Relaxed structures: SiGe

Films of SiGe with (10-10) faces were cut to different thicknesses. Hydrogen caps every broken bond. The in-plane lattice was held at the bulk's, and all atoms relaxed.

The (10-10) surface of SiGe (P63mc), 10.1 Å film, hydrogen-capped, relaxed in r2SCAN (VASP):
16
Lattice="3.9037 0 0 0 6.4525 0 0 0 23.8166" pbc="T T F"
H 1.951 3.144 6.548
H 1.951 0.061 6.587
Ge 1.951 3.641 8.004
Si 1.951 6.036 7.999
Ge 3.903 0.409 9.095
Si 3.903 2.812 9.097
Ge 3.903 3.631 11.346
Si 3.903 6.045 11.344
Ge 1.951 0.404 12.471
Si 1.951 2.819 12.473
Ge 1.951 3.635 14.721
Si 1.951 6.039 14.719
Ge 3.903 0.415 15.812
Si 3.903 2.81 15.818
H 3.903 3.287 17.23
H 3.903 6.371 17.269

The (10-10) surface of SiGe (P63mc), 13.5 Å film, hydrogen-capped, relaxed in r2SCAN (VASP):
20
Lattice="3.9037 0 0 0 6.4525 0 0 0 27.1939" pbc="T T F"
H 1.951 3.147 6.546
H 1.951 0.064 6.59
Ge 1.951 3.642 8.003
Si 1.951 6.037 8.002
Ge 3.903 0.409 9.099
Si 3.903 2.813 9.096
Ge 3.903 3.63 11.345
Si 3.903 6.044 11.346
Ge 1.951 0.403 12.472
Si 1.951 2.817 12.47
Ge 1.951 3.63 14.722
Si 1.951 6.043 14.724
Ge 3.903 0.404 15.849
Si 3.903 2.818 15.848
Ge 3.903 3.636 18.095
Si 3.903 6.039 18.098
Ge 1.951 0.415 19.191
Si 1.951 2.811 19.192
H 1.951 3.29 20.604
H 1.951 6.374 20.648
